Tetragonal Hf3Ta3In2 from first principles

Hf3Ta3In2 was modelled from Ta3In (P4/mmm) by replacing 50% of the Ta by Nb in an ordered pattern, then replacing Nb by Hf.

Method
Structure relaxed by r2SCAN in a DFT program. Relaxed separately: the hybrid HSE06, PBEsol and the machine-learned potential MACE-MPA-0.

Computing times, on virtual CPUs of a shared AMD EPYC server
Method | k-points | One run
r2SCAN | 8×8×8 | 1.8 min on 1 CPU
PBEsol | 8×8×8 | 82 s on 1 CPU
r2SCAN+SOC | 8×8×8 | 2 min on 2 CPUs
HSE06 | 7×7×7 | 52 s on 12 CPUs
MACE-MPA-0 | n/a | under 1 s on 1 CPU
One run is the wall time to compute the 8-atom cell from scratch, at fixed geometry with those k-points, plus any analysis of its bands, orbitals and charges, which differs between methods.

HSE06 tends to make a metal's bands too wide and its moments too large, so a GGA is often nearer to measurement. The density of states is a broadened average over interpolated bands, and can be 20% or more from the value at the Fermi level itself.

Properties
Property | r2SCAN | HSE06 | PBEsol | MACE-MPA-0
Formation energy (eV/atom) | −0.115 | −0.116 | −0.093 | −0.058
Volume per atom (Å³) | 20.25 | 20.36 | 19.73 | 20.41
Bulk modulus (GPa) | 133 | n/a | 133 | 118
Density of states at E_F (states/eV per atom) | 0.66 | 0.51 | 0.73 | n/a
Shear modulus (GPa) | 63 | n/a | 60 | 43
Debye temperature from elasticity (K) | 265 | n/a | 258 | 220
Highest phonon at Γ (cm⁻¹) | n/a | n/a | 175 | 134

It has no band gap in r2SCAN, and the states at the Fermi level are mainly Ta d and Hf d. It has none in HSE06 either.

Stability
At 0 K, PBEsol finds no imaginary vibration at the zone centre.

Structure
Tetragonal, I4mm (No. 107), with a = 4.936 Å, c = 13.295 Å
In 4b (0, 1/2, 0.2530)
Ta 4b (0, 1/2, 0.4954), 2a (0, 0, 0.8867)
Hf 2a (0, 0, 0.1134), 2a (0, 0, 0.6198), 2a (0, 0, 0.3832)